Relaxed structures: CuGeAsSe

In CuGeAsSe, every Ge atom was replaced by Si or Sn. Each began in the structure of CuGeAsSe, and the atoms and the lattice relaxed within its symmetry.

CuGeAsSe (R3m), relaxed in TM (VASP):
{"group": "R3m", "cell": {"a": 3.922, "c": 19.2}, "sites": [["As", "3a", 0, 0, 0.8772], ["Cu", "3a", 0, 0, 0.9998], ["Ge", "3a", 0, 0, 0.4899], ["Se", "3a", 0, 0, 0.3665]]}

CuGeAsSe (R3m), relaxed in LDA (CP2K):
{"group": "R3m", "cell": {"a": 3.906, "c": 19.063}, "sites": [["As", "3a", 0, 0, 0.8773], ["Cu", "3a", 0, 0, 0.0006], ["Ge", "3a", 0, 0, 0.4896], ["Se", "3a", 0, 0, 0.3657]]}

CuSiAsSe (R3m), relaxed in PBEsol (our DFT code):
{"group": "R3m", "cell": {"a": 3.865, "c": 18.922}, "sites": [["As", "3a", 0, 0, 0.8751], ["Cu", "3a", 0, 0, 0.9992], ["Se", "3a", 0, 0, 0.3695], ["Si", "3a", 0, 0, 0.4894]]}

CuSiAsSe (R3m), relaxed in HSE06 (our DFT code):
{"group": "R3m", "cell": {"a": 3.875, "c": 19.23}, "sites": [["As", "3a", 0, 0, 0.1262], ["Cu", "3a", 0, 0, 0.0021], ["Se", "3a", 0, 0, 0.6274], ["Si", "3a", 0, 0, 0.5111]]}

CuSnAsSe (R3m), relaxed in PBEsol (our DFT code):
{"group": "R3m", "cell": {"a": 4.077, "c": 19.893}, "sites": [["As", "3a", 0, 0, 0.1175], ["Cu", "3a", 0, 0, 0.9976], ["Se", "3a", 0, 0, 0.6406], ["Sn", "3a", 0, 0, 0.5111]]}

CuSnAsSe (R3m), relaxed in HSE06 (our DFT code):
{"group": "R3m", "cell": {"a": 4.12, "c": 20.047}, "sites": [["As", "3a", 0, 0, 0.1201], ["Cu", "3a", 0, 0, 0.9978], ["Se", "3a", 0, 0, 0.6375], ["Sn", "3a", 0, 0, 0.5113]]}

CuSnAsSe (R3m), relaxed in LDA (CP2K):
{"group": "R3m", "cell": {"a": 4.041, "c": 19.726}, "sites": [["As", "3a", 0, 0, 0.8819], ["Cu", "3a", 0, 0, 0.0026], ["Se", "3a", 0, 0, 0.3599], ["Sn", "3a", 0, 0, 0.4889]]}

CuSnAsSe (R3m), held on the lattice of CuGeAsSe, relaxed in r2SCAN (our DFT code):
{"group": "R3m", "cell": {"a": 3.949, "c": 19.326}, "sites": [["As", "3a", 0, 0, 0.1175], ["Cu", "3a", 0, 0, 0.9971], ["Se", "3a", 0, 0, 0.6406], ["Sn", "3a", 0, 0, 0.5115]]}

CuSnAsSe (R3m), held on the lattice of CuGeAsSe, relaxed in PBEsol (our DFT code):
{"group": "R3m", "cell": {"a": 3.936, "c": 19.184}, "sites": [["As", "3a", 0, 0, 0.8834], ["Cu", "3a", 0, 0, 0.0047], ["Se", "3a", 0, 0, 0.3573], ["Sn", "3a", 0, 0, 0.488]]}

CuSnAsSe (R3m), held on the lattice of CuGeAsSe, relaxed in HSE06 (our DFT code):
{"group": "R3m", "cell": {"a": 3.957, "c": 19.404}, "sites": [["As", "3a", 0, 0, 0.1185], ["Cu", "3a", 0, 0, 0.9969], ["Se", "3a", 0, 0, 0.6395], ["Sn", "3a", 0, 0, 0.5119]]}
